CaBeZn2S4 (I-42m)

CaBeZn2S4 was derived from MgBeZn2O4 (I-42m) by replacing O by S, then replacing Mg by Ca.

r2SCAN: meta-GGA DFT (VASP), gave the structure
HSE06: hybrid DFT (VASP), at the r2SCAN geometry
PBEsol: plane-wave DFT (GPAW), relaxed for itself
PET-OMat-S: machine-learned potential, relaxed for itself

Computing times, on virtual CPUs of a shared AMD EPYC server
Method | k-points | One run
r2SCAN (VASP) | 9×9×9 | not given
PBEsol (GPAW) | 9×9×9 | 3.2 min on 8 CPUs
HSE06 (VASP) | 5×5×5 | not given
PET-OMat-S | n/a | under 1 s on 1 CPU
One run is the wall time to compute the 8-atom cell from scratch, at fixed geometry with those k-points, plus any analysis of its bands, orbitals and charges, which differs between methods.

The formation energy's elemental references include the S8 molecule. Optical values are for the mean permittivity over polarisations, from direct transitions, broadened by 0.1 eV or more, and lack excitons, local fields and phonons. They have a k-mesh of their own (14×14×14), which can leave them a few per cent off. For HSE06 they come from the transitions of r2SCAN, all moved by the difference between the direct gaps, which can jump by a few tenths of an eV where that gap changes its k-point or its bands. The onset of absorption is not the band gap. In tests on known crystals, it was typically 23% too low in PBEsol and 8% too low in r2SCAN, but 9% too high with the hybrid HSE06. In tests on transparent crystals, the index at 589 nm was typically 11% too high in PBEsol and 6% too high in r2SCAN, and 3 or 4% off with the hybrid HSE06. In tests on known crystals, the index and extinction at 193 nm were typically 0.1 off, and at times 0.6. A method whose gap is too narrow can find absorption in a crystal that is really transparent at that wavelength.

Property | r2SCAN | HSE06 | PBEsol | PET-OMat-S
Band gap (eV) | 2.84 | 3.50 | 2.28 | n/a
Formation energy (eV/atom) | −1.273 | n/a | −1.113 | −1.100
Volume per atom (Å³) | 20.12 | n/a | 19.72 | 20.57
Onset of strong absorption (10 per μm), in eV | 3.94 | 4.48 | 3.40 | n/a
Reflectance at 589 nm (%) | 17.3 | 15.6 | 20.7 | n/a
Refractive index at 589 nm | 2.42 | 2.30 | 2.67 | n/a
Extinction coefficient at 193 nm | 1.85 | 1.95 | 1.66 | n/a
Bulk modulus (GPa) | n/a | n/a | n/a | 60

In r2SCAN the gap is direct; the valence edge is mainly S p; the conduction edge is mainly Zn s and S s.

At 0 K, PET-OMat-S finds no imaginary vibration in a supercell of 64 atoms.

The crystal is tetragonal (I-42m). Its primitive cell in extended XYZ format, in Å:
8
Lattice="-2.8775 2.8775 4.8607 2.8775 -2.8775 4.8607 2.8775 2.8775 -4.8607" pbc="T T T"
Be 0 0 4.861
S 1.197 -1.197 3.6
S 1.68 1.68 1.261
S -1.197 1.197 3.6
S 1.197 1.197 6.121
Ca 0 0 0
Zn 2.878 0 2.43
Zn 0 2.878 2.43

Ca has 4 S at 2.69 Å; Be has 4 S at 2.11 Å; Zn has 4 S at 2.37 Å.